Relaxed structures: Cd5Zn3S3Se5

The amount of Ga in Cd5Zn3S3Se5 was varied, by putting it in place of one Cd atom (site 1 of 5) in cells of 64 and 16 atoms. In each cell the atoms and the lattice relaxed.

Cd5Zn3S3Se5 (P3m1), relaxed in PBEsol (our DFT code):
{"group": "P3m1", "cell": {"a": 4.082, "c": 27.262}, "sites": [["Cd", "1a", 0, 0, 0.1318], ["Cd", "1a", 0, 0, 0.3753], ["Cd", "1a", 0, 0, 0.6186], ["Cd", "1a", 0, 0, 0.8883], ["Cd", "1c", "2/3", "1/3", 0.7534], ["S", "1a", 0, 0, 0.2239], ["S", "1a", 0, 0, 0.4674], ["S", "1a", 0, 0, 0.9804], ["Se", "1a", 0, 0, 0.7142], ["Se", "1c", "2/3", "1/3", 0.0928], ["Se", "1c", "2/3", "1/3", 0.3362], ["Se", "1c", "2/3", "1/3", 0.5798], ["Se", "1c", "2/3", "1/3", 0.849], ["Zn", "1c", "2/3", "1/3", 0.0034], ["Zn", "1c", "2/3", "1/3", 0.2469], ["Zn", "1c", "2/3", "1/3", 0.4904]]}

Cd5Zn3S3Se5 (P3m1), relaxed in optB88-vdW (Quantum ESPRESSO):
{"group": "P3m1", "cell": {"a": 4.132, "c": 27.693}, "sites": [["Cd", "1a", 0, 0, 0.1319], ["Cd", "1a", 0, 0, 0.3753], ["Cd", "1a", 0, 0, 0.6187], ["Cd", "1a", 0, 0, 0.8884], ["Cd", "1c", "2/3", "1/3", 0.7535], ["S", "1a", 0, 0, 0.2239], ["S", "1a", 0, 0, 0.4673], ["S", "1a", 0, 0, 0.9804], ["Se", "1a", 0, 0, 0.714], ["Se", "1c", "2/3", "1/3", 0.0926], ["Se", "1c", "2/3", "1/3", 0.336], ["Se", "1c", "2/3", "1/3", 0.5795], ["Se", "1c", "2/3", "1/3", 0.8488], ["Zn", "1c", "2/3", "1/3", 0.0036], ["Zn", "1c", "2/3", "1/3", 0.2471], ["Zn", "1c", "2/3", "1/3", 0.4906]]}

Cd5Zn3S3Se5 (P3m1), relaxed in r2SCAN+SOC (our DFT code):
{"group": "P3m1", "cell": {"a": 4.114, "c": 27.484}, "sites": [["Cd", "1a", 0, 0, 0.1317], ["Cd", "1a", 0, 0, 0.3752], ["Cd", "1a", 0, 0, 0.6185], ["Cd", "1a", 0, 0, 0.8882], ["Cd", "1c", "2/3", "1/3", 0.7533], ["S", "1a", 0, 0, 0.2239], ["S", "1a", 0, 0, 0.4674], ["S", "1a", 0, 0, 0.9804], ["Se", "1a", 0, 0, 0.7142], ["Se", "1c", "2/3", "1/3", 0.0927], ["Se", "1c", "2/3", "1/3", 0.3362], ["Se", "1c", "2/3", "1/3", 0.5797], ["Se", "1c", "2/3", "1/3", 0.8489], ["Zn", "1c", "2/3", "1/3", 0.0037], ["Zn", "1c", "2/3", "1/3", 0.2472], ["Zn", "1c", "2/3", "1/3", 0.4907]]}

Cd5Zn3S3Se5 (P3m1), relaxed in HSE06 (our DFT code):
{"group": "P3m1", "cell": {"a": 4.137, "c": 27.481}, "sites": [["Cd", "1a", 0, 0, 0.1312], ["Cd", "1a", 0, 0, 0.375], ["Cd", "1a", 0, 0, 0.6186], ["Cd", "1a", 0, 0, 0.8874], ["Cd", "1c", "2/3", "1/3", 0.7529], ["S", "1a", 0, 0, 0.2236], ["S", "1a", 0, 0, 0.4674], ["S", "1a", 0, 0, 0.9799], ["Se", "1a", 0, 0, 0.7146], ["Se", "1c", "2/3", "1/3", 0.0931], ["Se", "1c", "2/3", "1/3", 0.3368], ["Se", "1c", "2/3", "1/3", 0.5806], ["Se", "1c", "2/3", "1/3", 0.849], ["Zn", "1c", "2/3", "1/3", 0.0034], ["Zn", "1c", "2/3", "1/3", 0.2472], ["Zn", "1c", "2/3", "1/3", 0.491]]}

Ga substituting for Cd (site 1 of 5) in Cd5Zn3S3Se5 (P3m1), 5% Ga, relaxed in r2SCAN (our DFT code):
{"group": "P3m1", "cell": {"a": 8.24, "c": 27.389}, "sites": [["Cd", "1a", 0, 0, 0.3757], ["Cd", "1a", 0, 0, 0.6184], ["Cd", "1a", 0, 0, 0.8877], ["Cd", "1b", "1/3", "2/3", 0.7545], ["Cd", "3d", 0.0008, 0.5004, 0.6184], ["Cd", "3d", 0.0036, 0.5018, 0.1324], ["Cd", "3d", 0.3339, 0.1669, 0.7532], ["Cd", "3d", 0.5006, 0.0012, 0.8893], ["Cd", "3d", 0.5013, 0.0027, 0.3741], ["Ga", "1a", 0, 0, 0.1298], ["S", "1a", 0, 0, 0.2157], ["S", "1a", 0, 0, 0.4674], ["S", "1a", 0, 0, 0.9812], ["S", "3d", 0.0008, 0.5004, 0.2239], ["S", "3d", 0.5004, 0.0008, 0.4665], ["S", "3d", 0.5011, 0.0021, 0.9828], ["Se", "1a", 0, 0, 0.7147], ["Se", "1b", "1/3", "2/3", 0.0924], ["Se", "1b", "1/3", "2/3", 0.3364], ["Se", "1b", "1/3", "2/3", 0.5791], ["Se", "1b", "1/3", "2/3", 0.8511], ["Se", "3d", 0.0012, 0.5006, 0.7147], ["Se", "3d", 0.318, 0.159, 0.096], ["Se", "3d", 0.3302, 0.1651, 0.3342], ["Se", "3d", 0.3336, 0.1668, 0.5797], ["Se", "3d", 0.3344, 0.1672, 0.8499], ["Zn", "1b", "1/3", "2/3", 0.0027], ["Zn", "1b", "1/3", "2/3", 0.2479], ["Zn", "1b", "1/3", "2/3", 0.4896], ["Zn", "3d", 0.3305, 0.1652, 0.0034], ["Zn", "3d", 0.3342, 0.1671, 0.4903], ["Zn", "3d", 0.3377, 0.1689, 0.2453]]}

Ga substituting for Cd (site 1 of 5) in Cd5Zn3S3Se5 (P3m1), 5% Ga, relaxed in PBEsol (our DFT code):
{"group": "P3m1", "cell": {"a": 8.177, "c": 27.165}, "sites": [["Cd", "1a", 0, 0, 0.3759], ["Cd", "1a", 0, 0, 0.6185], ["Cd", "1a", 0, 0, 0.8878], ["Cd", "1b", "1/3", "2/3", 0.7546], ["Cd", "3d", 0.0008, 0.5004, 0.6185], ["Cd", "3d", 0.004, 0.502, 0.1326], ["Cd", "3d", 0.3339, 0.1669, 0.7533], ["Cd", "3d", 0.5006, 0.0013, 0.8893], ["Cd", "3d", 0.5013, 0.0026, 0.3744], ["Ga", "1a", 0, 0, 0.1297], ["S", "1a", 0, 0, 0.2164], ["S", "1a", 0, 0, 0.4676], ["S", "1a", 0, 0, 0.9811], ["S", "3d", 0.0009, 0.5004, 0.2241], ["S", "3d", 0.5004, 0.0008, 0.4667], ["S", "3d", 0.501, 0.0019, 0.9826], ["Se", "1a", 0, 0, 0.7148], ["Se", "1b", "1/3", "2/3", 0.0922], ["Se", "1b", "1/3", "2/3", 0.3366], ["Se", "1b", "1/3", "2/3", 0.5792], ["Se", "1b", "1/3", "2/3", 0.851], ["Se", "3d", 0.0013, 0.5006, 0.7148], ["Se", "3d", 0.32, 0.16, 0.0957], ["Se", "3d", 0.3303, 0.1652, 0.3345], ["Se", "3d", 0.3336, 0.1668, 0.5798], ["Se", "3d", 0.3343, 0.1672, 0.8498], ["Zn", "1b", "1/3", "2/3", 0.0021], ["Zn", "1b", "1/3", "2/3", 0.2476], ["Zn", "1b", "1/3", "2/3", 0.4893], ["Zn", "3d", 0.3307, 0.1654, 0.003], ["Zn", "3d", 0.3342, 0.1671, 0.49], ["Zn", "3d", 0.3369, 0.1684, 0.2451]]}

Ga substituting for Cd (site 1 of 5) in Cd5Zn3S3Se5 (P3m1), 5% Ga, relaxed in r2SCAN+SOC (our DFT code):
{"group": "P3m1", "cell": {"a": 8.238, "c": 27.385}, "sites": [["Cd", "1a", 0, 0, 0.3757], ["Cd", "1a", 0, 0, 0.6184], ["Cd", "1a", 0, 0, 0.8877], ["Cd", "1b", "1/3", "2/3", 0.7545], ["Cd", "3d", 0.0008, 0.5004, 0.6184], ["Cd", "3d", 0.0036, 0.5018, 0.1324], ["Cd", "3d", 0.3339, 0.1669, 0.7532], ["Cd", "3d", 0.5006, 0.0012, 0.8893], ["Cd", "3d", 0.5013, 0.0027, 0.3742], ["Ga", "1a", 0, 0, 0.1298], ["S", "1a", 0, 0, 0.2157], ["S", "1a", 0, 0, 0.4674], ["S", "1a", 0, 0, 0.9812], ["S", "3d", 0.0008, 0.5004, 0.2239], ["S", "3d", 0.5004, 0.0008, 0.4665], ["S", "3d", 0.501, 0.0021, 0.9828], ["Se", "1a", 0, 0, 0.7147], ["Se", "1b", "1/3", "2/3", 0.0924], ["Se", "1b", "1/3", "2/3", 0.3364], ["Se", "1b", "1/3", "2/3", 0.5791], ["Se", "1b", "1/3", "2/3", 0.8511], ["Se", "3d", 0.0012, 0.5006, 0.7147], ["Se", "3d", 0.3181, 0.159, 0.096], ["Se", "3d", 0.3302, 0.1651, 0.3343], ["Se", "3d", 0.3336, 0.1668, 0.5797], ["Se", "3d", 0.3344, 0.1672, 0.8499], ["Zn", "1b", "1/3", "2/3", 0.0026], ["Zn", "1b", "1/3", "2/3", 0.2479], ["Zn", "1b", "1/3", "2/3", 0.4896], ["Zn", "3d", 0.3305, 0.1653, 0.0034], ["Zn", "3d", 0.3342, 0.1671, 0.4903], ["Zn", "3d", 0.3377, 0.1689, 0.2453]]}

Ga substituting for Cd (site 1 of 5) in Cd5Zn3S3Se5 (P3m1), 5% Ga, relaxed in HSE06 (our DFT code):
{"group": "P3m1", "cell": {"a": 8.276, "c": 27.46}, "sites": [["Cd", "1a", 0, 0, 0.3755], ["Cd", "1a", 0, 0, 0.6187], ["Cd", "1a", 0, 0, 0.8866], ["Cd", "1b", "1/3", "2/3", 0.7536], ["Cd", "3d", 0.0004, 0.5002, 0.6186], ["Cd", "3d", 0.0026, 0.5013, 0.1318], ["Cd", "3d", 0.3338, 0.1669, 0.753], ["Cd", "3d", 0.5001, 0.0002, 0.8883], ["Cd", "3d", 0.501, 0.002, 0.3745], ["Ga", "1a", 0, 0, 0.1306], ["S", "1a", 0, 0, 0.2166], ["S", "1a", 0, 0, 0.4673], ["S", "1a", 0, 0, 0.98], ["S", "3d", 0.0006, 0.5003, 0.2236], ["S", "3d", 0.5003, 0.0005, 0.4668], ["S", "3d", 0.5007, 0.0013, 0.9816], ["Se", "1a", 0, 0, 0.715], ["Se", "1b", "1/3", "2/3", 0.0926], ["Se", "1b", "1/3", "2/3", 0.3372], ["Se", "1b", "1/3", "2/3", 0.5802], ["Se", "1b", "1/3", "2/3", 0.85], ["Se", "3d", 0.0006, 0.5003, 0.7148], ["Se", "3d", 0.3164, 0.1582, 0.0957], ["Se", "3d", 0.3312, 0.1656, 0.3354], ["Se", "3d", 0.3333, 0.1667, 0.5806], ["Se", "3d", 0.3345, 0.1673, 0.8495], ["Zn", "1b", "1/3", "2/3", 0.0022], ["Zn", "1b", "1/3", "2/3", 0.2482], ["Zn", "1b", "1/3", "2/3", 0.4905], ["Zn", "3d", 0.3308, 0.1654, 0.0027], ["Zn", "3d", 0.3339, 0.167, 0.4909], ["Zn", "3d", 0.3382, 0.1691, 0.2461]]}

Ga substituting for Cd (site 1 of 5) in Cd5Zn3S3Se5 (P3m1), 20% Ga, relaxed in r2SCAN (our DFT code):
16
Lattice="4.1434 0 0 -2.0717 3.5883 0 0 0 26.8391" pbc="T T T"
Zn 2.072 1.196 0.218
Se 2.072 1.196 2.769
Ga 0 0 3.452
S 0 0 5.804
Zn 2.072 1.196 6.426
Se 2.072 1.196 8.858
Cd 0 0 9.933
S 0 0 12.457
Zn 2.072 1.196 13.092
Se 2.072 1.196 15.541
Cd 0 0 16.586
Se 0 0 19.226
Cd 2.072 1.196 20.272
Se 2.072 1.196 22.921
Cd 0 0 23.964
S 0 0 26.529

Ga substituting for Cd (site 1 of 5) in Cd5Zn3S3Se5 (P3m1), 20% Ga, relaxed in PBEsol (our DFT code):
16
Lattice="4.1148 0 0 -2.0574 3.5635 0 0 0 26.5947" pbc="T T T"
Zn 2.057 1.188 0.202
Se 2.057 1.188 2.734
Ga 0 0 3.421
S 0 0 5.766
Zn 2.057 1.188 6.358
Se 2.057 1.188 8.784
Cd 0 0 9.845
S 0 0 12.349
Zn 2.057 1.188 12.964
Se 2.057 1.188 15.404
Cd 0 0 16.437
Se 0 0 19.055
Cd 2.057 1.188 20.088
Se 2.057 1.188 22.714
Cd 0 0 23.746
S 0 0 26.286

Ga substituting for Cd (site 1 of 5) in Cd5Zn3S3Se5 (P3m1), 20% Ga, relaxed in optB88-vdW (Quantum ESPRESSO):
16
Lattice="4.1626 0 0 -2.0813 3.6049 0 0 0 27.1076" pbc="T T T"
Zn 2.081 1.202 0.2
Se 2.081 1.202 2.764
Ga 0 0 3.497
S 0 0 5.889
Zn 2.081 1.202 6.519
Se 2.081 1.202 8.968
Cd 0 0 10.055
S 0 0 12.596
Zn 2.081 1.202 13.229
Se 2.081 1.202 15.696
Cd 0 0 16.756
Se 0 0 19.409
Cd 2.081 1.202 20.468
Se 2.081 1.202 23.131
Cd 0 0 24.186
S 0 0 26.766

Ga substituting for Cd (site 1 of 5) in Cd5Zn3S3Se5 (P3m1), 20% Ga, relaxed in r2SCAN+SOC (our DFT code):
16
Lattice="4.143 0 0 -2.0715 3.588 0 0 0 26.8325" pbc="T T T"
Zn 2.072 1.196 0.219
Se 2.072 1.196 2.768
Ga 0 0 3.451
S 0 0 5.802
Zn 2.072 1.196 6.424
Se 2.072 1.196 8.857
Cd 0 0 9.93
S 0 0 12.454
Zn 2.072 1.196 13.089
Se 2.072 1.196 15.538
Cd 0 0 16.582
Se 0 0 19.222
Cd 2.072 1.196 20.267
Se 2.072 1.196 22.916
Cd 0 0 23.958
S 0 0 26.522
